Computed properties of Ag6NBr3 (Fm-3m)

This crystal was modelled from Li6NBr3 (Fm-3m) by replacing Li by Ag.

Method
The geometry is from PBEsol (Quantum ESPRESSO, 50 Ry cutoff) under symmetry constraints. Values from the machine-learned potential PET-OMat-S and PBE+D4 (VASP) follow a separate relaxation.

Computing times, on virtual CPUs of a shared server
Method | k-points | One run
PBEsol (Quantum ESPRESSO) | 6×6×6 | 1.7 min on 8 CPUs
PBE+D4 (VASP) | 6×6×6 | not given
PET-OMat-S | n/a | under 1 s on 1 CPU
One run is the wall time to compute the 10-atom cell from scratch, at fixed geometry with those k-points, plus any analysis of its bands, orbitals and charges, which differs between methods.

A machine-learned potential finds that this structure, once disturbed, distorts and gains at least 127 meV per atom. The formation energy's elemental references include the Br2 molecule.

Structure
The crystal is cubic (Fm-3m). Its primitive cell in extended XYZ format, in Å:
10
Lattice="0 4.7413 4.7413 4.7413 0 4.7413 4.7413 4.7413 0" pbc="T T T"
Ag 4.741 4.741 6.885
Ag 4.741 6.885 4.741
Ag 4.741 2.598 4.741
Ag 2.598 4.741 4.741
Ag 4.741 4.741 2.598
Ag 6.885 4.741 4.741
N 4.741 4.741 4.741
Br 2.371 2.371 2.371
Br 7.112 7.112 7.112
Br 0 0 0

Properties
Property | PBEsol | PET-OMat-S | PBE+D4
Formation energy (eV/atom) | 0.236 | 0.173 | 0.191
Volume per atom (Å³) | 21.32 | 23.22 | 21.84

It has no band gap in PBEsol.

Stability
At 0 K, PET-OMat-S finds it unstable, with imaginary vibration at the zone centre (down to 37i cm⁻¹). In PBEsol it is unstable against its elements.